Relaxed structures: WMo2

The amount of Pb in WMo2 was varied, by putting it in place of one Mo atom (next to 4 Mo and 4 W) in cells of 36, 24 and 6 atoms. In each cell the atoms and the lattice relaxed.

WMo2 (C2/m), relaxed in r2SCAN (our DFT code):
{"group": "C2/m", "cell": {"a": 9.475, "b": 4.461, "c": 5.469, "beta": 125.25}, "sites": [["Mo", "2b", 0, 0.5, 0], ["Mo", "2d", 0, 0.5, 0.5], ["Mo", "4i", 0.1668, 0, 0.0009], ["W", "4i", 0.1664, 0, 0.5001]]}

WMo2 (C2/m), relaxed in PBE+rVV10L (VASP):
{"group": "C2/m", "cell": {"a": 9.474, "b": 4.463, "c": 5.468, "beta": 125.24}, "sites": [["Mo", "2b", 0, 0.5, 0], ["Mo", "2d", 0, 0.5, 0.5], ["Mo", "4i", 0.1668, 0, 0.3328], ["W", "4i", 0.1665, 0, 0.8329]]}

WMo2 (C2/m), relaxed in MS2 (VASP):
{"group": "C2/m", "cell": {"a": 9.436, "b": 4.442, "c": 5.445, "beta": 125.23}, "sites": [["Mo", "2b", 0, 0.5, 0], ["Mo", "2d", 0, 0.5, 0.5], ["Mo", "4i", 0.1667, 0, 0.0008], ["W", "4i", 0.1666, 0, 0.5002]]}

Pb substituting for Mo (next to 4 Mo and 4 W) in WMo2 (C2/m), 4.17% Pb, relaxed in r2SCAN (our DFT code):
{"group": "C2/m", "cell": {"a": 9.516, "b": 13.442, "c": 9.495, "beta": 109.36}, "sites": [["Mo", "2b", 0, 0.5, 0], ["Mo", "4g", 0, 0.1674, 0], ["Mo", "4h", 0, 0.3341, 0.5], ["Mo", "4i", 0.0838, 0.5, 0.7514], ["Mo", "4i", 0.0868, 0, 0.2426], ["Mo", "4i", 0.2423, 0.5, 0.2436], ["Mo", "8j", 0.0818, 0.3338, 0.2482], ["Mo", "8j", 0.0835, 0.1663, 0.7505], ["Mo", "8j", 0.2495, 0.3333, 0.7515], ["Pb", "2c", 0, 0, 0.5], ["W", "4i", 0.1653, 0.5, 0.5001], ["W", "4i", 0.1674, 0, 0.0008], ["W", "8j", 0.1656, 0.3327, 0.9985], ["W", "8j", 0.1709, 0.1718, 0.4992]]}

Pb substituting for Mo (next to 4 Mo and 4 W) in WMo2 (C2/m), 4.17% Pb, relaxed in PBEsol (our DFT code):
{"group": "C2/m", "cell": {"a": 9.461, "b": 13.371, "c": 9.433, "beta": 109.42}, "sites": [["Mo", "2b", 0, 0.5, 0], ["Mo", "4g", 0, 0.1674, 0], ["Mo", "4h", 0, 0.3339, 0.5], ["Mo", "4i", 0.0838, 0.5, 0.7513], ["Mo", "4i", 0.0866, 0, 0.2425], ["Mo", "4i", 0.2423, 0.5, 0.2436], ["Mo", "8j", 0.0819, 0.3337, 0.2483], ["Mo", "8j", 0.0836, 0.1664, 0.7508], ["Mo", "8j", 0.2494, 0.3333, 0.7514], ["Pb", "2c", 0, 0, 0.5], ["W", "4i", 0.1649, 0.5, 0.5002], ["W", "4i", 0.1675, 0, 0.0006], ["W", "8j", 0.1656, 0.3327, 0.9986], ["W", "8j", 0.1708, 0.1715, 0.4991]]}

Pb substituting for Mo (next to 4 Mo and 4 W) in WMo2 (C2/m), 6.25% Pb, relaxed in r2SCAN (our DFT code):
{"group": "C2/m", "cell": {"a": 10.999, "b": 8.98, "c": 9.505, "beta": 125.08}, "sites": [["Mo", "2c", 0, 0, 0.5], ["Mo", "4e", 0.25, 0.25, 0], ["Mo", "4g", 0, 0.2481, 0], ["Mo", "4i", 0.0833, 0, 0.8336], ["Mo", "4i", 0.0869, 0.5, 0.8438], ["Mo", "4i", 0.2424, 0, 0.4971], ["Mo", "8j", 0.0821, 0.2517, 0.3326], ["Pb", "2d", 0, 0.5, 0.5], ["W", "4i", 0.164, 0, 0.1657], ["W", "4i", 0.1656, 0.5, 0.165], ["W", "8j", 0.1719, 0.2424, 0.6731]]}

Pb substituting for Mo (next to 4 Mo and 4 W) in WMo2 (C2/m), 6.25% Pb, relaxed in PBEsol (our DFT code):
{"group": "C2/m", "cell": {"a": 10.935, "b": 8.926, "c": 9.448, "beta": 125.07}, "sites": [["Mo", "2c", 0, 0, 0.5], ["Mo", "4e", 0.25, 0.25, 0], ["Mo", "4g", 0, 0.2482, 0], ["Mo", "4i", 0.0834, 0, 0.8335], ["Mo", "4i", 0.0869, 0.5, 0.8437], ["Mo", "4i", 0.2424, 0, 0.4972], ["Mo", "8j", 0.0822, 0.2512, 0.3324], ["Pb", "2d", 0, 0.5, 0.5], ["W", "4i", 0.1636, 0, 0.1652], ["W", "4i", 0.1652, 0.5, 0.165], ["W", "8j", 0.1719, 0.2425, 0.6728]]}

Pb substituting for Mo (next to 4 Mo and 4 W) in WMo2 (C2/m), 25% Pb, relaxed in r2SCAN (our DFT code):
6
Lattice="0 4.5421 0 1.6395 -2.2711 4.4878 4.9368 -2.2711 -0.007" pbc="T T T"
Mo 0 2.271 0
Mo 3.338 2.271 0.081
Pb 3.288 0 2.24
W 1.532 2.271 2.223
W 5.044 -2.271 2.258
Mo 3.239 -2.271 4.4

Pb substituting for Mo (next to 4 Mo and 4 W) in WMo2 (C2/m), 25% Pb, relaxed in PBEsol (our DFT code):
6
Lattice="0 4.5264 0 1.6337 -2.2632 4.4586 4.9025 -2.2632 -0.0008" pbc="T T T"
Mo 0 2.263 0
Mo 3.317 2.263 0.078
W 5.005 -2.263 2.248
Pb 3.268 0 2.229
W 1.531 2.263 2.21
Mo 3.219 -2.263 4.38

Pb substituting for Mo (next to 4 Mo and 4 W) in WMo2 (C2/m), 25% Pb, relaxed in PBE+rVV10L (VASP):
6
Lattice="0 4.5483 0 1.6427 -2.2742 4.4914 4.941 -2.2742 -0.0049" pbc="T T T"
Mo 0 2.274 0
Mo 3.343 2.274 0.077
Pb 3.292 0 2.243
W 1.536 2.274 2.225
W 5.048 -2.274 2.262
Mo 3.241 -2.274 4.409

Pb substituting for Mo (next to 4 Mo and 4 W) in WMo2 (C2/m), 25% Pb, relaxed in MS2 (VASP):
6
Lattice="0 4.5101 0 1.6358 -2.255 4.4651 4.917 -2.255 -0.0038" pbc="T T T"
Mo 0 2.255 0
Mo 3.322 2.255 0.077
W 5.029 -2.255 2.246
Pb 3.276 0 2.231
W 1.524 2.255 2.216
Mo 3.231 -2.255 4.384
